Relaxed structures: SnGeSb2Se2Te3

Films of SnGeSb2Se2Te3 with (010) faces were cut to different thicknesses. Each has the bulk's composition, and bare surfaces. Indices refer to the conventional cell of the ordered crystal (Cm). The in-plane lattice was held at the bulk's, and all atoms relaxed.

The (010) surface of SnGeSb2Se2Te3 (Cm), 5.9 Å film, relaxed in PBEsol (VASP):
18
Lattice="9.6399 0.0021 0 -0.0443 9.2658 0 0 0 15.9546" pbc="T T F"
Te 2.835 8.302 6.187
Te 6.665 1.076 6.332
Te 8.66 6.317 6.492
Sn 0.013 9.261 6.5
Sb 5.75 7.374 6.635
Sb 3.797 1.755 6.694
Se 1 2.943 6.778
Se 4.61 4.736 6.794
Ge 2.111 5.5 6.939
Ge 6.953 0.868 9.015
Se 9.452 0.104 9.16
Se 5.798 7.577 9.176
Sb 0.952 2.74 9.32
Sb 8.595 6.389 9.261
Te 3.862 1.683 9.463
Sn 4.855 4.629 9.454
Te 1.823 5.708 9.623
Te 7.677 3.67 9.767

The (010) surface of SnGeSb2Se2Te3 (Cm), 8.9 Å film, relaxed in PBEsol (VASP):
27
Lattice="9.6399 0.0021 0 -0.0443 9.2658 0 0 0 18.9091" pbc="T T F"
Te 2.767 8.386 6.161
Sb 3.746 1.844 6.481
Te 8.607 6.475 6.466
Te 6.591 0.973 6.62
Sb 5.845 7.429 6.635
Se 1.132 2.94 6.672
Se 4.6 4.709 6.679
Ge 2.163 5.312 6.692
Sn 0.045 9.254 6.667
Se 9.427 0.124 9.455
Ge 6.791 0.775 9.455
Te 3.804 1.628 9.455
Sb 1.002 2.849 9.455
Te 7.699 3.656 9.455
Sn 4.882 4.51 9.455
Te 1.911 5.799 9.455
Sb 8.557 6.421 9.455
Se 5.785 7.484 9.455
Se 1.132 2.94 12.238
Se 4.6 4.709 12.23
Ge 2.163 5.312 12.217
Sn 0.045 9.254 12.243
Te 6.591 0.973 12.29
Sb 5.845 7.429 12.275
Sb 3.746 1.844 12.428
Te 8.607 6.475 12.443
Te 2.767 8.386 12.748

The (010) surface of SnGeSb2Se2Te3 (Cm), 11.8 Å film, relaxed in PBEsol (VASP):
36
Lattice="9.6399 0.0021 0 -0.0443 9.2658 0 0 0 21.8637" pbc="T T F"
Te 2.842 8.329 6.111
Te 6.669 1.05 6.295
Te 8.648 6.338 6.352
Sn 0.011 9.242 6.514
Sb 3.805 1.811 6.58
Sb 5.747 7.416 6.605
Se 1.038 2.92 6.724
Se 4.575 4.748 6.678
Ge 2.112 5.464 6.858
Ge 6.909 0.855 9.049
Se 9.428 0.083 9.204
Sb 8.586 6.398 9.161
Se 5.828 7.565 9.197
Sb 0.954 2.76 9.302
Te 3.874 1.683 9.388
Sn 4.849 4.606 9.388
Te 1.842 5.69 9.577
Te 7.695 3.675 9.664
Te 2.853 8.306 12.199
Te 6.684 1.058 12.287
Te 8.672 6.316 12.476
Sn 0.007 9.237 12.475
Sb 5.751 7.394 12.562
Sb 3.789 1.764 12.703
Se 1.03 2.931 12.667
Se 4.586 4.715 12.66
Ge 2.067 5.487 12.814
Ge 6.954 0.832 15.006
Se 5.836 7.554 15.139
Se 9.417 0.116 15.185
Sb 0.949 2.782 15.258
Sn 4.853 4.611 15.35
Sb 8.602 6.445 15.284
Te 3.85 1.704 15.512
Te 1.827 5.682 15.569
Te 7.684 3.697 15.752
